Relaxed structures: MoRh2

One point defect at a time was put into MoRh2: Mo vacancy; Rh-on-Mo antisite; Rh vacancy (next to 4 Mo and 8 Rh). The perfect cell has 36 atoms. Its lattice was held, and the atoms relaxed.

MoRh2 (Cmcm), relaxed in r2SCAN:
{"group": "Cmcm", "cell": {"a": 2.742, "b": 14.212, "c": 4.364}, "sites": [["Mo", "4c", 0, 0.112, 0.25], ["Rh", "4c", 0, 0.2235, 0.75], ["Rh", "4c", 0, 0.4444, 0.25]]}

MoRh2 (Cmcm), relaxed in PBEsol:
{"group": "Cmcm", "cell": {"a": 2.727, "b": 14.148, "c": 4.341}, "sites": [["Mo", "4c", 0, 0.1119, 0.25], ["Rh", "4c", 0, 0.2232, 0.75], ["Rh", "4c", 0, 0.4444, 0.25]]}

A neutral Mo vacancy in MoRh2 (Cmcm), 36-atom cell, relaxed in r2SCAN:
{"group": "Imm2", "cell": {"a": 8.226, "b": 8.728, "c": 14.212}, "sites": [["Mo", "2b", 0, 0.5, 0.5525], ["Mo", "4c", 0.1672, 0, 0.0564], ["Mo", "4c", 0.1796, 0.5, 0.0561], ["Mo", "4d", 0, 0.2499, 0.78], ["Mo", "8e", 0.1669, 0.2507, 0.2777], ["Rh", "2a", 0, 0, 0.2211], ["Rh", "2a", 0, 0, 0.8915], ["Rh", "2b", 0, 0.5, 0.2222], ["Rh", "2b", 0, 0.5, 0.8952], ["Rh", "4c", 0.1637, 0, 0.3908], ["Rh", "4c", 0.1659, 0, 0.7205], ["Rh", "4c", 0.168, 0.5, 0.3902], ["Rh", "4c", 0.169, 0.5, 0.7237], ["Rh", "4d", 0, 0.2527, 0.4425], ["Rh", "4d", 0, 0.2555, 0.1096], ["Rh", "8e", 0.1654, 0.2516, 0.6102], ["Rh", "8e", 0.1692, 0.2503, 0.9428]]}

A neutral Mo vacancy in MoRh2 (Cmcm), 36-atom cell, relaxed in PBEsol:
{"group": "Imm2", "cell": {"a": 8.181, "b": 8.681, "c": 14.148}, "sites": [["Mo", "2b", 0, 0.5, 0.2195], ["Mo", "4c", 0.1672, 0, 0.7231], ["Mo", "4c", 0.1783, 0.5, 0.7225], ["Mo", "4d", 0, 0.2498, 0.4464], ["Mo", "8e", 0.1669, 0.2506, 0.9444], ["Rh", "2a", 0, 0, 0.5578], ["Rh", "2a", 0, 0, 0.888], ["Rh", "2b", 0, 0.5, 0.5609], ["Rh", "2b", 0, 0.5, 0.8887], ["Rh", "4c", 0.164, 0, 0.0571], ["Rh", "4c", 0.1658, 0, 0.3875], ["Rh", "4c", 0.1679, 0.5, 0.0565], ["Rh", "4c", 0.1688, 0.5, 0.3901], ["Rh", "4d", 0, 0.2525, 0.1098], ["Rh", "4d", 0, 0.2548, 0.7764], ["Rh", "8e", 0.1653, 0.2512, 0.2769], ["Rh", "8e", 0.1689, 0.2505, 0.6099]]}

A neutral Rh-on-Mo antisite in MoRh2 (Cmcm), 36-atom cell, relaxed in r2SCAN:
{"group": "Imm2", "cell": {"a": 8.226, "b": 8.728, "c": 14.212}, "sites": [["Mo", "2b", 0, 0.5, 0.5531], ["Mo", "4c", 0.1666, 0, 0.0555], ["Mo", "4c", 0.1729, 0.5, 0.055], ["Mo", "4d", 0, 0.2511, 0.7808], ["Mo", "8e", 0.1666, 0.25, 0.2781], ["Rh", "2a", 0, 0, 0.2204], ["Rh", "2a", 0, 0, 0.5549], ["Rh", "2a", 0, 0, 0.8911], ["Rh", "2b", 0, 0.5, 0.2215], ["Rh", "2b", 0, 0.5, 0.8934], ["Rh", "4c", 0.1651, 0, 0.39], ["Rh", "4c", 0.1668, 0, 0.7216], ["Rh", "4c", 0.167, 0.5, 0.3896], ["Rh", "4c", 0.1683, 0.5, 0.723], ["Rh", "4d", 0, 0.2529, 0.442], ["Rh", "4d", 0, 0.2542, 0.11], ["Rh", "8e", 0.165, 0.2515, 0.6119], ["Rh", "8e", 0.1676, 0.2497, 0.9427]]}

A neutral Rh-on-Mo antisite in MoRh2 (Cmcm), 36-atom cell, relaxed in PBEsol:
{"group": "Imm2", "cell": {"a": 8.181, "b": 8.681, "c": 14.148}, "sites": [["Mo", "2b", 0, 0.5, 0.2201], ["Mo", "4c", 0.1666, 0, 0.7222], ["Mo", "4c", 0.1725, 0.5, 0.7218], ["Mo", "4d", 0, 0.251, 0.4472], ["Mo", "8e", 0.1666, 0.25, 0.9447], ["Rh", "2a", 0, 0, 0.2216], ["Rh", "2a", 0, 0, 0.5575], ["Rh", "2a", 0, 0, 0.8874], ["Rh", "2b", 0, 0.5, 0.5594], ["Rh", "2b", 0, 0.5, 0.8881], ["Rh", "4c", 0.1653, 0, 0.0565], ["Rh", "4c", 0.1667, 0, 0.3882], ["Rh", "4c", 0.167, 0.5, 0.056], ["Rh", "4c", 0.1682, 0.5, 0.3896], ["Rh", "4d", 0, 0.2526, 0.1091], ["Rh", "4d", 0, 0.2537, 0.7767], ["Rh", "8e", 0.1651, 0.2514, 0.2785], ["Rh", "8e", 0.1674, 0.2497, 0.6096]]}

A neutral Rh vacancy (next to 4 Mo and 8 Rh) in MoRh2 (Cmcm), 36-atom cell, relaxed in r2SCAN:
{"group": "Imm2", "cell": {"a": 8.226, "b": 8.728, "c": 14.212}, "sites": [["Mo", "2a", 0, 0, 0.2212], ["Mo", "2b", 0, 0.5, 0.2218], ["Mo", "4c", 0.1656, 0, 0.7198], ["Mo", "4c", 0.1667, 0.5, 0.7213], ["Mo", "4d", 0, 0.2501, 0.4454], ["Mo", "8e", 0.1662, 0.2506, 0.946], ["Rh", "2a", 0, 0, 0.8885], ["Rh", "2b", 0, 0.5, 0.5569], ["Rh", "2b", 0, 0.5, 0.8892], ["Rh", "4c", 0.1659, 0.5, 0.3876], ["Rh", "4c", 0.1661, 0, 0.3914], ["Rh", "4c", 0.1676, 0.5, 0.0578], ["Rh", "4c", 0.1684, 0, 0.0576], ["Rh", "4d", 0, 0.2504, 0.1101], ["Rh", "4d", 0, 0.2511, 0.7775], ["Rh", "8e", 0.1605, 0.2454, 0.6084], ["Rh", "8e", 0.1663, 0.2489, 0.2778]]}

A neutral Rh vacancy (next to 4 Mo and 8 Rh) in MoRh2 (Cmcm), 36-atom cell, relaxed in PBEsol:
{"group": "Imm2", "cell": {"a": 8.181, "b": 8.681, "c": 14.148}, "sites": [["Mo", "2a", 0, 0, 0.5547], ["Mo", "2b", 0, 0.5, 0.5551], ["Mo", "4c", 0.1658, 0, 0.0532], ["Mo", "4c", 0.1669, 0.5, 0.0547], ["Mo", "4d", 0, 0.2497, 0.7789], ["Mo", "8e", 0.1663, 0.2505, 0.2791], ["Rh", "2a", 0, 0, 0.2218], ["Rh", "2b", 0, 0.5, 0.2225], ["Rh", "2b", 0, 0.5, 0.8899], ["Rh", "4c", 0.1659, 0.5, 0.721], ["Rh", "4c", 0.1662, 0, 0.7245], ["Rh", "4c", 0.1675, 0.5, 0.3906], ["Rh", "4c", 0.1681, 0, 0.3905], ["Rh", "4d", 0, 0.2504, 0.4436], ["Rh", "4d", 0, 0.2509, 0.1108], ["Rh", "8e", 0.1609, 0.2461, 0.9422], ["Rh", "8e", 0.1663, 0.2491, 0.6112]]}
